Hexagonal LaYRu6Si4 from first principles

LaYRu6Si4 was modelled from YRu3Si2 (P6/mmm) by replacing 50% of the Y by La in an ordered pattern.

PBEsol: plane-wave DFT (VASP), gave the structure
PET-MAD-S 1.6: machine-learned potential, relaxed for itself

Computing times, on virtual CPUs of a shared server
Method | k-points | One run
PBEsol (VASP) | 7×7×5 | 2 min on 4 CPUs
revTPSS (VASP) | 7×7×5 | 4.5 min on 8 CPUs
PET-MAD-S 1.6 | n/a | under 1 s on 1 CPU
One run is the wall time to compute the 12-atom cell from scratch, at fixed geometry with those k-points, plus any analysis of its bands, orbitals and charges, which differs between methods.

A machine-learned potential finds that this structure, once disturbed, distorts and gains at least 16 meV per atom. The density of states is a broadened average over interpolated bands, and can be 20% or more from the value at the Fermi level itself. The k-mesh alone can make changes of about 3% in the density of states, so its trend here is hardly resolved.

The crystal is hexagonal (P6/mmm). Its primitive cell in POSCAR format:
LaYRu6Si4
1.0
-2.7796 0 4.8144
5.5592 0 0
0 7.194 0
Si La Y Ru
4 1 1 6
Direct
0.6667 0.3333 0
0.6667 0.3333 0.5
0.3333 0.6667 0
0.3333 0.6667 0.5
0 0 0
0 0 0.5
0.5 0.5 0.2521
0.5 0.5 0.7479
0.5 0 0.2521
0.5 0 0.7479
0 0.5 0.2521
0 0.5 0.7479

Method | Formation energy (eV/atom) | Volume per atom (Å³) | Density of states within 0.4 eV of E_F (states/eV per atom)
PBEsol | −0.654 | 16.05 | 0.83
PET-MAD-S 1.6 | −0.676 | 16.29 | n/a

It has no band gap in PBEsol, and the states at the Fermi level are mainly Ru d.

At 0 K, PET-MAD-S 1.6 finds it unstable, with imaginary vibration at the zone centre (down to 108i cm⁻¹).